Relaxed structures: Cd4Hg2Se4TeS

In Cd4Hg2Se4TeS, every Cd atom was replaced by Mg, Zn or Pb. Each began in the structure of Cd4Hg2Se4TeS, and the atoms and the lattice relaxed within its symmetry.

Cd4Hg2Se4TeS (Cm), relaxed in r2SCAN+rVV10 (our DFT code):
{"group": "Cm", "cell": {"a": 16.03, "b": 4.352, "c": 10.337, "beta": 105.71}, "sites": [["Cd", "2a", 0.0635, 0, 0.6194], ["Cd", "2a", 0.2297, 0.5, 0.9264], ["Cd", "2a", 0.3839, 0, 0.278], ["Cd", "2a", 0.4426, 0, 0.8809], ["Hg", "2a", 0.1023, 0, 0.2344], ["Hg", "2a", 0.2762, 0.5, 0.5574], ["S", "2a", 0.1521, 0.5, 0.6768], ["Se", "2a", 0.2612, 0, 0.4073], ["Se", "2a", 0.3221, 0, 0.011], ["Se", "2a", 0.4323, 0.5, 0.733], ["Se", "2a", 0.4794, 0.5, 0.3584], ["Te", "2a", 0.103, 0.5, 0.0687]]}

Cd4Hg2Se4TeS (Cm), relaxed in r2SCAN-L (VASP):
{"group": "Cm", "cell": {"a": 16.212, "b": 4.397, "c": 10.465, "beta": 105.62}, "sites": [["Cd", "2a", 0.0634, 0, 0.62], ["Cd", "2a", 0.2295, 0.5, 0.9259], ["Cd", "2a", 0.3845, 0, 0.2775], ["Cd", "2a", 0.4423, 0, 0.8811], ["Hg", "2a", 0.1023, 0, 0.2339], ["Hg", "2a", 0.2763, 0.5, 0.5576], ["S", "2a", 0.1517, 0.5, 0.6777], ["Se", "2a", 0.2617, 0, 0.4063], ["Se", "2a", 0.3219, 0, 0.011], ["Se", "2a", 0.4326, 0.5, 0.734], ["Se", "2a", 0.4795, 0.5, 0.3594], ["Te", "2a", 0.1025, 0.5, 0.0671]]}

Cd4Hg2Se4TeS (Cm), relaxed in HSE06 (our DFT code):
{"group": "Cm", "cell": {"a": 16.144, "b": 4.376, "c": 10.407, "beta": 105.48}, "sites": [["Cd", "2a", 0.0625, 0, 0.6181], ["Cd", "2a", 0.2278, 0.5, 0.928], ["Cd", "2a", 0.3864, 0, 0.2786], ["Cd", "2a", 0.4402, 0, 0.8802], ["Hg", "2a", 0.107, 0, 0.2346], ["Hg", "2a", 0.2754, 0.5, 0.558], ["S", "2a", 0.1522, 0.5, 0.6778], ["Se", "2a", 0.263, 0, 0.4083], ["Se", "2a", 0.3205, 0, 0.0117], ["Se", "2a", 0.4311, 0.5, 0.7323], ["Se", "2a", 0.4822, 0.5, 0.3566], ["Te", "2a", 0.1, 0.5, 0.0676]]}

Cd4Hg2Se4TeS (Cm), relaxed in HSE12 (our DFT code):
{"group": "Cm", "cell": {"a": 16.11, "b": 4.367, "c": 10.386, "beta": 105.47}, "sites": [["Cd", "2a", 0.0625, 0, 0.618], ["Cd", "2a", 0.2278, 0.5, 0.9281], ["Cd", "2a", 0.3864, 0, 0.2785], ["Cd", "2a", 0.4402, 0, 0.8801], ["Hg", "2a", 0.1071, 0, 0.2347], ["Hg", "2a", 0.2753, 0.5, 0.558], ["S", "2a", 0.1522, 0.5, 0.6778], ["Se", "2a", 0.263, 0, 0.4084], ["Se", "2a", 0.3206, 0, 0.0117], ["Se", "2a", 0.431, 0.5, 0.7322], ["Se", "2a", 0.4822, 0.5, 0.3566], ["Te", "2a", 0.1, 0.5, 0.0677]]}

Cd4Hg2Se4TeS (Cm), relaxed in optB88-vdW (CP2K):
{"group": "Cm", "cell": {"a": 16.42, "b": 4.432, "c": 10.572, "beta": 105.82}, "sites": [["Cd", "2a", 0.0624, 0, 0.6197], ["Cd", "2a", 0.2291, 0.5, 0.9265], ["Cd", "2a", 0.3847, 0, 0.2777], ["Cd", "2a", 0.4418, 0, 0.8809], ["Hg", "2a", 0.1041, 0, 0.236], ["Hg", "2a", 0.2751, 0.5, 0.5585], ["S", "2a", 0.1518, 0.5, 0.6771], ["Se", "2a", 0.2625, 0, 0.4067], ["Se", "2a", 0.3219, 0, 0.0107], ["Se", "2a", 0.432, 0.5, 0.7329], ["Se", "2a", 0.4804, 0.5, 0.3582], ["Te", "2a", 0.1023, 0.5, 0.0668]]}

Mg4Hg2Se4TeS (Cm), relaxed in PBEsol (our DFT code):
{"group": "Cm", "cell": {"a": 15.674, "b": 4.294, "c": 10.118, "beta": 105.29}, "sites": [["Hg", "2a", 0.101, 0, 0.233], ["Hg", "2a", 0.2771, 0.5, 0.5595], ["Mg", "2a", 0.0647, 0, 0.62], ["Mg", "2a", 0.2325, 0.5, 0.9235], ["Mg", "2a", 0.3865, 0, 0.2767], ["Mg", "2a", 0.4392, 0, 0.8783], ["S", "2a", 0.1494, 0.5, 0.6804], ["Se", "2a", 0.2628, 0, 0.4051], ["Se", "2a", 0.3209, 0, 0.0106], ["Se", "2a", 0.4354, 0.5, 0.7389], ["Se", "2a", 0.4769, 0.5, 0.3629], ["Te", "2a", 0.1018, 0.5, 0.0627]]}

Mg4Hg2Se4TeS (Cm), relaxed in HSE06 (our DFT code):
{"group": "Cm", "cell": {"a": 15.782, "b": 4.302, "c": 10.177, "beta": 105.33}, "sites": [["Hg", "2a", 0.1028, 0, 0.233], ["Hg", "2a", 0.2765, 0.5, 0.5596], ["Mg", "2a", 0.0636, 0, 0.6202], ["Mg", "2a", 0.2315, 0.5, 0.9245], ["Mg", "2a", 0.3874, 0, 0.2769], ["Mg", "2a", 0.4385, 0, 0.8783], ["S", "2a", 0.1492, 0.5, 0.6813], ["Se", "2a", 0.2643, 0, 0.4048], ["Se", "2a", 0.3209, 0, 0.0105], ["Se", "2a", 0.4347, 0.5, 0.739], ["Se", "2a", 0.4783, 0.5, 0.3623], ["Te", "2a", 0.1006, 0.5, 0.0613]]}

Mg4Hg2Se4TeS (Cm), relaxed in HSE12 (our DFT code):
{"group": "Cm", "cell": {"a": 15.756, "b": 4.296, "c": 10.162, "beta": 105.32}, "sites": [["Hg", "2a", 0.1031, 0, 0.2332], ["Hg", "2a", 0.2764, 0.5, 0.5596], ["Mg", "2a", 0.0635, 0, 0.62], ["Mg", "2a", 0.2314, 0.5, 0.9246], ["Mg", "2a", 0.3874, 0, 0.2768], ["Mg", "2a", 0.4385, 0, 0.8782], ["S", "2a", 0.1492, 0.5, 0.6813], ["Se", "2a", 0.2645, 0, 0.4051], ["Se", "2a", 0.3208, 0, 0.0105], ["Se", "2a", 0.4346, 0.5, 0.7388], ["Se", "2a", 0.4784, 0.5, 0.3621], ["Te", "2a", 0.1005, 0.5, 0.0615]]}

Zn4Hg2Se4TeS (Cm), relaxed in PBEsol (our DFT code):
{"group": "Cm", "cell": {"a": 15.362, "b": 4.082, "c": 9.842, "beta": 106.25}, "sites": [["Hg", "2a", 0.1011, 0, 0.236], ["Hg", "2a", 0.2735, 0.5, 0.5633], ["S", "2a", 0.1462, 0.5, 0.6835], ["Se", "2a", 0.2693, 0, 0.396], ["Se", "2a", 0.3238, 0, 0.0069], ["Se", "2a", 0.4368, 0.5, 0.7434], ["Se", "2a", 0.4767, 0.5, 0.3656], ["Te", "2a", 0.102, 0.5, 0.0505], ["Zn", "2a", 0.0595, 0, 0.6259], ["Zn", "2a", 0.2308, 0.5, 0.9255], ["Zn", "2a", 0.3874, 0, 0.2729], ["Zn", "2a", 0.4413, 0, 0.8821]]}

Zn4Hg2Se4TeS (Cm), relaxed in HSE06 (our DFT code):
{"group": "Cm", "cell": {"a": 15.495, "b": 4.137, "c": 9.941, "beta": 106.02}, "sites": [["Hg", "2a", 0.1023, 0, 0.2343], ["Hg", "2a", 0.2746, 0.5, 0.5625], ["S", "2a", 0.1469, 0.5, 0.6832], ["Se", "2a", 0.2688, 0, 0.3976], ["Se", "2a", 0.323, 0, 0.0077], ["Se", "2a", 0.4364, 0.5, 0.7431], ["Se", "2a", 0.4777, 0.5, 0.3642], ["Te", "2a", 0.1008, 0.5, 0.0515], ["Zn", "2a", 0.0594, 0, 0.6247], ["Zn", "2a", 0.2301, 0.5, 0.9262], ["Zn", "2a", 0.3876, 0, 0.2746], ["Zn", "2a", 0.4407, 0, 0.8819]]}

Zn4Hg2Se4TeS (Cm), relaxed in HSE12 (our DFT code):
{"group": "Cm", "cell": {"a": 15.469, "b": 4.129, "c": 9.924, "beta": 106.01}, "sites": [["Hg", "2a", 0.1025, 0, 0.2345], ["Hg", "2a", 0.2745, 0.5, 0.5626], ["S", "2a", 0.1469, 0.5, 0.6832], ["Se", "2a", 0.2689, 0, 0.3978], ["Se", "2a", 0.323, 0, 0.0077], ["Se", "2a", 0.4363, 0.5, 0.7428], ["Se", "2a", 0.4778, 0.5, 0.3641], ["Te", "2a", 0.1008, 0.5, 0.0517], ["Zn", "2a", 0.0593, 0, 0.6245], ["Zn", "2a", 0.2301, 0.5, 0.9263], ["Zn", "2a", 0.3877, 0, 0.2746], ["Zn", "2a", 0.4406, 0, 0.8818]]}

Zn4Hg2Se4TeS (Cm), relaxed in optB88-vdW (CP2K):
{"group": "Cm", "cell": {"a": 15.757, "b": 4.163, "c": 10.082, "beta": 106.41}, "sites": [["Hg", "2a", 0.0968, 0, 0.2316], ["Hg", "2a", 0.2714, 0.5, 0.5585], ["S", "2a", 0.1477, 0.5, 0.6872], ["Se", "2a", 0.267, 0, 0.3905], ["Se", "2a", 0.3263, 0, 0.0097], ["Se", "2a", 0.4355, 0.5, 0.7397], ["Se", "2a", 0.4778, 0.5, 0.3704], ["Te", "2a", 0.1012, 0.5, 0.0464], ["Zn", "2a", 0.0619, 0, 0.6315], ["Zn", "2a", 0.2334, 0.5, 0.9294], ["Zn", "2a", 0.3891, 0, 0.2785], ["Zn", "2a", 0.4402, 0, 0.8784]]}

Pb4Hg2Se4TeS (Cm), unstable to distortion according to a learned potential, relaxed in PBEsol (our DFT code):
{"group": "Cm", "cell": {"a": 15.082, "b": 4.735, "c": 11.058, "beta": 90.18}, "sites": [["Hg", "2a", 0.1164, 0, 0.2515], ["Hg", "2a", 0.2747, 0.5, 0.5434], ["Pb", "2a", 0.0761, 0, 0.5883], ["Pb", "2a", 0.2457, 0.5, 0.9065], ["Pb", "2a", 0.4063, 0, 0.253], ["Pb", "2a", 0.4657, 0, 0.8589], ["S", "2a", 0.1351, 0.5, 0.6949], ["Se", "2a", 0.2485, 0, 0.4229], ["Se", "2a", 0.3169, 0, 0.0155], ["Se", "2a", 0.4039, 0.5, 0.7222], ["Se", "2a", 0.4592, 0.5, 0.3808], ["Te", "2a", 0.0998, 0.5, 0.1139]]}

Pb4Hg2Se4TeS (Cm), unstable to distortion according to a learned potential, relaxed in r2SCAN+rVV10 (our DFT code):
{"group": "Cm", "cell": {"a": 15.262, "b": 4.645, "c": 11.291, "beta": 90.19}, "sites": [["Hg", "2a", 0.1196, 0, 0.7462], ["Hg", "2a", 0.2733, 0.5, 0.4536], ["Pb", "2a", 0.0739, 0, 0.4129], ["Pb", "2a", 0.2428, 0.5, 0.0922], ["Pb", "2a", 0.4054, 0, 0.7472], ["Pb", "2a", 0.4648, 0, 0.1425], ["S", "2a", 0.1351, 0.5, 0.3042], ["Se", "2a", 0.2493, 0, 0.5773], ["Se", "2a", 0.3195, 0, 0.9861], ["Se", "2a", 0.4024, 0.5, 0.2802], ["Se", "2a", 0.462, 0.5, 0.6201], ["Te", "2a", 0.1003, 0.5, 0.8859]]}

Pb4Hg2Se4TeS (Cm), unstable to distortion according to a learned potential, relaxed in HSE06 (our DFT code):
{"group": "Cm", "cell": {"a": 15.485, "b": 4.701, "c": 11.323, "beta": 90.62}, "sites": [["Hg", "2a", 0.1227, 0, 0.2533], ["Hg", "2a", 0.2663, 0.5, 0.5496], ["Pb", "2a", 0.0711, 0, 0.5899], ["Pb", "2a", 0.2412, 0.5, 0.9119], ["Pb", "2a", 0.406, 0, 0.2555], ["Pb", "2a", 0.4608, 0, 0.8544], ["S", "2a", 0.1346, 0.5, 0.6954], ["Se", "2a", 0.2519, 0, 0.4246], ["Se", "2a", 0.3215, 0, 0.0103], ["Se", "2a", 0.4017, 0.5, 0.7171], ["Se", "2a", 0.4681, 0.5, 0.374], ["Te", "2a", 0.1024, 0.5, 0.1159]]}

Pb4Hg2Se4TeS (Cm), unstable to distortion according to a learned potential, relaxed in HSE12 (our DFT code):
{"group": "Cm", "cell": {"a": 15.475, "b": 4.671, "c": 11.364, "beta": 90.55}, "sites": [["Hg", "2a", 0.1238, 0, 0.2544], ["Hg", "2a", 0.2658, 0.5, 0.5499], ["Pb", "2a", 0.0704, 0, 0.5897], ["Pb", "2a", 0.2401, 0.5, 0.9125], ["Pb", "2a", 0.4057, 0, 0.2555], ["Pb", "2a", 0.4604, 0, 0.8536], ["S", "2a", 0.1347, 0.5, 0.6949], ["Se", "2a", 0.2524, 0, 0.4248], ["Se", "2a", 0.322, 0, 0.0093], ["Se", "2a", 0.4012, 0.5, 0.7165], ["Se", "2a", 0.4687, 0.5, 0.3735], ["Te", "2a", 0.1031, 0.5, 0.1172]]}

Pb4Hg2Se4TeS (Cm), unstable to distortion according to a learned potential, relaxed in optB88-vdW (CP2K):
{"group": "Cm", "cell": {"a": 15.701, "b": 4.756, "c": 11.429, "beta": 90.33}, "sites": [["Hg", "2a", 0.1206, 0, 0.2517], ["Hg", "2a", 0.2716, 0.5, 0.5489], ["Pb", "2a", 0.0722, 0, 0.5901], ["Pb", "2a", 0.242, 0.5, 0.9099], ["Pb", "2a", 0.4043, 0, 0.2553], ["Pb", "2a", 0.4619, 0, 0.8597], ["S", "2a", 0.1353, 0.5, 0.6964], ["Se", "2a", 0.2516, 0, 0.4212], ["Se", "2a", 0.3194, 0, 0.0136], ["Se", "2a", 0.4047, 0.5, 0.7192], ["Se", "2a", 0.465, 0.5, 0.3771], ["Te", "2a", 0.0997, 0.5, 0.1086]]}

Pb4Hg2Se4TeS (Cm), held on the lattice of Cd4Hg2Se4TeS, relaxed in r2SCAN (our DFT code):
{"group": "Cm", "cell": {"a": 16.129, "b": 4.376, "c": 10.395, "beta": 105.59}, "sites": [["Hg", "2a", 0.1534, 0.5, 0.3349], ["Hg", "2a", 0.4655, 0.5, 0.9813], ["Pb", "2a", 0.0006, 0.5, 0.5292], ["Pb", "2a", 0.1512, 0, 0.8539], ["Pb", "2a", 0.3084, 0, 0.6732], ["Pb", "2a", 0.3367, 0.5, 0.2059], ["S", "2a", 0.1709, 0.5, 0.6773], ["Se", "2a", 0.02, 0, 0.3423], ["Se", "2a", 0.2698, 0, 0.3865], ["Se", "2a", 0.3392, 0, 0.0073], ["Se", "2a", 0.4401, 0.5, 0.7088], ["Te", "2a", 0.0925, 0.5, 0.0512]]}

Pb4Hg2Se4TeS (Cm), held on the lattice of Cd4Hg2Se4TeS, relaxed in PBEsol (our DFT code):
{"group": "Cm", "cell": {"a": 16.0, "b": 4.332, "c": 10.312, "beta": 105.57}, "sites": [["Hg", "2a", 0.1507, 0.5, 0.3481], ["Hg", "2a", 0.4688, 0.5, 0.9949], ["Pb", "2a", 0.1473, 0, 0.848], ["Pb", "2a", 0.3096, 0, 0.6777], ["Pb", "2a", 0.3285, 0.5, 0.2011], ["Pb", "2a", 0.4944, 0, 0.5239], ["S", "2a", 0.1707, 0.5, 0.6663], ["Se", "2a", 0.0189, 0, 0.3344], ["Se", "2a", 0.2728, 0, 0.3857], ["Se", "2a", 0.3419, 0, 0.0023], ["Se", "2a", 0.4449, 0.5, 0.7138], ["Te", "2a", 0.0999, 0.5, 0.0556]]}

Pb4Hg2Se4TeS (Cm), held on the lattice of Cd4Hg2Se4TeS, relaxed in HSE06 (our DFT code):
{"group": "Cm", "cell": {"a": 16.142, "b": 4.376, "c": 10.407, "beta": 105.47}, "sites": [["Hg", "2a", 0.1546, 0.5, 0.3267], ["Hg", "2a", 0.4634, 0.5, 0.974], ["Pb", "2a", 0.0036, 0.5, 0.5327], ["Pb", "2a", 0.1532, 0, 0.8582], ["Pb", "2a", 0.3067, 0, 0.671], ["Pb", "2a", 0.3409, 0.5, 0.2086], ["S", "2a", 0.1713, 0.5, 0.6839], ["Se", "2a", 0.0219, 0, 0.3459], ["Se", "2a", 0.2675, 0, 0.3857], ["Se", "2a", 0.3398, 0, 0.0095], ["Se", "2a", 0.4377, 0.5, 0.7066], ["Te", "2a", 0.0877, 0.5, 0.0489]]}

Pb4Hg2Se4TeS (Cm), held on the lattice of Cd4Hg2Se4TeS, relaxed in HSE12 (our DFT code):
{"group": "Cm", "cell": {"a": 16.109, "b": 4.367, "c": 10.387, "beta": 105.47}, "sites": [["Hg", "2a", 0.155, 0.5, 0.3274], ["Hg", "2a", 0.4642, 0.5, 0.9745], ["Pb", "2a", 0.003, 0.5, 0.5317], ["Pb", "2a", 0.1531, 0, 0.8574], ["Pb", "2a", 0.3069, 0, 0.6715], ["Pb", "2a", 0.3407, 0.5, 0.2079], ["S", "2a", 0.1705, 0.5, 0.6826], ["Se", "2a", 0.0215, 0, 0.3453], ["Se", "2a", 0.2673, 0, 0.3865], ["Se", "2a", 0.34, 0, 0.0097], ["Se", "2a", 0.4378, 0.5, 0.7073], ["Te", "2a", 0.0882, 0.5, 0.0497]]}

Pb4Hg2Se4TeS (Cm), held on the lattice of Cd4Hg2Se4TeS, relaxed in optB88-vdW (CP2K):
{"group": "Cm", "cell": {"a": 16.42, "b": 4.432, "c": 10.572, "beta": 105.82}, "sites": [["Hg", "2a", 0.1539, 0.5, 0.3419], ["Hg", "2a", 0.4656, 0.5, 0.9838], ["Pb", "2a", 0.0002, 0.5, 0.5267], ["Pb", "2a", 0.1506, 0, 0.8524], ["Pb", "2a", 0.3098, 0, 0.6731], ["Pb", "2a", 0.3349, 0.5, 0.2034], ["S", "2a", 0.1705, 0.5, 0.6755], ["Se", "2a", 0.0188, 0, 0.339], ["Se", "2a", 0.2714, 0, 0.3874], ["Se", "2a", 0.3382, 0, 0.0056], ["Se", "2a", 0.4404, 0.5, 0.7088], ["Te", "2a", 0.0939, 0.5, 0.054]]}
